Relaxed structures: PtGa2

In PtGa2, every Ga atom was replaced by Al or In. Each began in the structure of PtGa2, and the atoms and the lattice relaxed within its symmetry.

PtAl2 (Fm-3m), held on the lattice of PtGa2, relaxed in PBEsol (GPAW):
{"group": "Fm-3m", "cell": {"a": 5.932}, "sites": [["Al", "8c", 0.25, 0.25, 0.25], ["Pt", "4a", 0, 0, 0]]}
